Relaxed structures: Cs2CaH2F2

Hydrostatic pressure was applied to Cs2CaH2F2. The atoms and the lattice relaxed at each pressure.

Cs2CaH2F2 (I4/mmm), relaxed in PBEsol (our DFT code):
{"group": "I4/mmm", "cell": {"a": 4.494, "c": 15.204}, "sites": [["Ca", "2a", 0, 0, 0], ["Cs", "4e", 0, 0, 0.3542], ["F", "4c", 0, 0.5, 0], ["H", "4e", 0, 0, 0.151]]}

Cs2CaH2F2 (I4/mmm), relaxed in BEEF-vdW (VASP):
{"group": "I4/mmm", "cell": {"a": 4.64, "c": 15.813}, "sites": [["Ca", "2a", 0, 0, 0], ["Cs", "4e", 0, 0, 0.3527], ["F", "4c", 0, 0.5, 0], ["H", "4e", 0, 0, 0.1484]]}

Cs2CaH2F2 (I4/mmm), relaxed in r2SCAN+D3(BJ) (our DFT code):
{"group": "I4/mmm", "cell": {"a": 4.515, "c": 15.24}, "sites": [["Ca", "2a", 0, 0, 0], ["Cs", "4e", 0, 0, 0.3543], ["F", "4c", 0, 0.5, 0], ["H", "4e", 0, 0, 0.1504]]}

Cs2CaH2F2 (I4/mmm), relaxed in HSE06 (our DFT code):
{"group": "I4/mmm", "cell": {"a": 4.551, "c": 15.545}, "sites": [["Ca", "2a", 0, 0, 0], ["Cs", "4e", 0, 0, 0.3543], ["F", "4c", 0, 0.5, 0], ["H", "4e", 0, 0, 0.1493]]}

Cs2CaH2F2 (I4/mmm), relaxed in PBE0+SOC (our DFT code):
{"group": "I4/mmm", "cell": {"a": 4.548, "c": 15.529}, "sites": [["Ca", "2a", 0, 0, 0], ["Cs", "4e", 0, 0, 0.3543], ["F", "4c", 0, 0.5, 0], ["H", "4e", 0, 0, 0.1494]]}

Cs2CaH2F2 (I4/mmm), relaxed in optB88-vdW (SIESTA):
{"group": "I4/mmm", "cell": {"a": 4.548, "c": 15.176}, "sites": [["Ca", "2a", 0, 0, 0], ["Cs", "4e", 0, 0, 0.355], ["F", "4c", 0, 0.5, 0], ["H", "4e", 0, 0, 0.1511]]}

Cs2CaH2F2 (I4/mmm), at 1 GPa, relaxed in r2SCAN (our DFT code):
{"group": "I4/mmm", "cell": {"a": 4.495, "c": 15.081}, "sites": [["Ca", "2a", 0, 0, 0], ["Cs", "4e", 0, 0, 0.3536], ["F", "4c", 0, 0.5, 0], ["H", "4e", 0, 0, 0.1512]]}

Cs2CaH2F2 (I4/mmm), at 1 GPa, relaxed in PBEsol (our DFT code):
{"group": "I4/mmm", "cell": {"a": 4.455, "c": 14.905}, "sites": [["Ca", "2a", 0, 0, 0], ["Cs", "4e", 0, 0, 0.3529], ["F", "4c", 0, 0.5, 0], ["H", "4e", 0, 0, 0.1526]]}

Cs2CaH2F2 (I4/mmm), at 1 GPa, relaxed in BEEF-vdW (VASP):
{"group": "I4/mmm", "cell": {"a": 4.59, "c": 15.441}, "sites": [["Ca", "2a", 0, 0, 0], ["Cs", "4e", 0, 0, 0.3512], ["F", "4c", 0, 0.5, 0], ["H", "4e", 0, 0, 0.1503]]}

Cs2CaH2F2 (I4/mmm), at 1 GPa, relaxed in HSE06 (our DFT code):
{"group": "I4/mmm", "cell": {"a": 4.508, "c": 15.204}, "sites": [["Ca", "2a", 0, 0, 0], ["Cs", "4e", 0, 0, 0.3527], ["F", "4c", 0, 0.5, 0], ["H", "4e", 0, 0, 0.1512]]}

Cs2CaH2F2 (I4/mmm), at 1 GPa, relaxed in PBE0+SOC (our DFT code):
{"group": "I4/mmm", "cell": {"a": 4.506, "c": 15.189}, "sites": [["Ca", "2a", 0, 0, 0], ["Cs", "4e", 0, 0, 0.3528], ["F", "4c", 0, 0.5, 0], ["H", "4e", 0, 0, 0.1513]]}

Cs2CaH2F2 (I4/mmm), at 1 GPa, relaxed in optB88-vdW (SIESTA):
{"group": "I4/mmm", "cell": {"a": 4.509, "c": 14.912}, "sites": [["Ca", "2a", 0, 0, 0], ["Cs", "4e", 0, 0, 0.3539], ["F", "4c", 0, 0.5, 0], ["H", "4e", 0, 0, 0.1524]]}

Cs2CaH2F2 (I4/mmm), at 2 GPa, relaxed in r2SCAN (our DFT code):
{"group": "I4/mmm", "cell": {"a": 4.459, "c": 14.848}, "sites": [["Ca", "2a", 0, 0, 0], ["Cs", "4e", 0, 0, 0.3525], ["F", "4c", 0, 0.5, 0], ["H", "4e", 0, 0, 0.1523]]}

Cs2CaH2F2 (I4/mmm), at 2 GPa, relaxed in PBEsol (our DFT code):
{"group": "I4/mmm", "cell": {"a": 4.42, "c": 14.678}, "sites": [["Ca", "2a", 0, 0, 0], ["Cs", "4e", 0, 0, 0.352], ["F", "4c", 0, 0.5, 0], ["H", "4e", 0, 0, 0.1536]]}

Cs2CaH2F2 (I4/mmm), at 2 GPa, relaxed in BEEF-vdW (VASP):
{"group": "I4/mmm", "cell": {"a": 4.546, "c": 15.163}, "sites": [["Ca", "2a", 0, 0, 0], ["Cs", "4e", 0, 0, 0.3504], ["F", "4c", 0, 0.5, 0], ["H", "4e", 0, 0, 0.1515]]}

Cs2CaH2F2 (I4/mmm), at 2 GPa, relaxed in HSE06 (our DFT code):
{"group": "I4/mmm", "cell": {"a": 4.471, "c": 14.951}, "sites": [["Ca", "2a", 0, 0, 0], ["Cs", "4e", 0, 0, 0.3517], ["F", "4c", 0, 0.5, 0], ["H", "4e", 0, 0, 0.1524]]}

Cs2CaH2F2 (I4/mmm), at 2 GPa, relaxed in PBE0+SOC (our DFT code):
{"group": "I4/mmm", "cell": {"a": 4.469, "c": 14.937}, "sites": [["Ca", "2a", 0, 0, 0], ["Cs", "4e", 0, 0, 0.3518], ["F", "4c", 0, 0.5, 0], ["H", "4e", 0, 0, 0.1525]]}

Cs2CaH2F2 (I4/mmm), at 2 GPa, relaxed in optB88-vdW (SIESTA):
{"group": "I4/mmm", "cell": {"a": 4.475, "c": 14.702}, "sites": [["Ca", "2a", 0, 0, 0], ["Cs", "4e", 0, 0, 0.3531], ["F", "4c", 0, 0.5, 0], ["H", "4e", 0, 0, 0.1533]]}

Cs2CaH2F2 (I4/mmm), at 4 GPa, relaxed in r2SCAN (our DFT code):
{"group": "I4/mmm", "cell": {"a": 4.398, "c": 14.495}, "sites": [["Ca", "2a", 0, 0, 0], ["Cs", "4e", 0, 0, 0.351], ["F", "4c", 0, 0.5, 0], ["H", "4e", 0, 0, 0.1537]]}

Cs2CaH2F2 (I4/mmm), at 4 GPa, relaxed in PBEsol (our DFT code):
{"group": "I4/mmm", "cell": {"a": 4.359, "c": 14.332}, "sites": [["Ca", "2a", 0, 0, 0], ["Cs", "4e", 0, 0, 0.3507], ["F", "4c", 0, 0.5, 0], ["H", "4e", 0, 0, 0.1548]]}

Cs2CaH2F2 (I4/mmm), at 4 GPa, relaxed in BEEF-vdW (VASP):
{"group": "I4/mmm", "cell": {"a": 4.473, "c": 14.747}, "sites": [["Ca", "2a", 0, 0, 0], ["Cs", "4e", 0, 0, 0.3494], ["F", "4c", 0, 0.5, 0], ["H", "4e", 0, 0, 0.153]]}

Cs2CaH2F2 (I4/mmm), at 4 GPa, relaxed in r2SCAN+D3(BJ) (our DFT code):
{"group": "I4/mmm", "cell": {"a": 4.381, "c": 14.414}, "sites": [["Ca", "2a", 0, 0, 0], ["Cs", "4e", 0, 0, 0.3506], ["F", "4c", 0, 0.5, 0], ["H", "4e", 0, 0, 0.1539]]}

Cs2CaH2F2 (I4/mmm), at 4 GPa, relaxed in HSE06 (our DFT code):
{"group": "I4/mmm", "cell": {"a": 4.407, "c": 14.573}, "sites": [["Ca", "2a", 0, 0, 0], ["Cs", "4e", 0, 0, 0.3504], ["F", "4c", 0, 0.5, 0], ["H", "4e", 0, 0, 0.1539]]}

Cs2CaH2F2 (I4/mmm), at 4 GPa, relaxed in PBE0+SOC (our DFT code):
{"group": "I4/mmm", "cell": {"a": 4.405, "c": 14.561}, "sites": [["Ca", "2a", 0, 0, 0], ["Cs", "4e", 0, 0, 0.3504], ["F", "4c", 0, 0.5, 0], ["H", "4e", 0, 0, 0.1539]]}

Cs2CaH2F2 (I4/mmm), at 4 GPa, relaxed in optB88-vdW (SIESTA):
{"group": "I4/mmm", "cell": {"a": 4.415, "c": 14.374}, "sites": [["Ca", "2a", 0, 0, 0], ["Cs", "4e", 0, 0, 0.3518], ["F", "4c", 0, 0.5, 0], ["H", "4e", 0, 0, 0.1545]]}
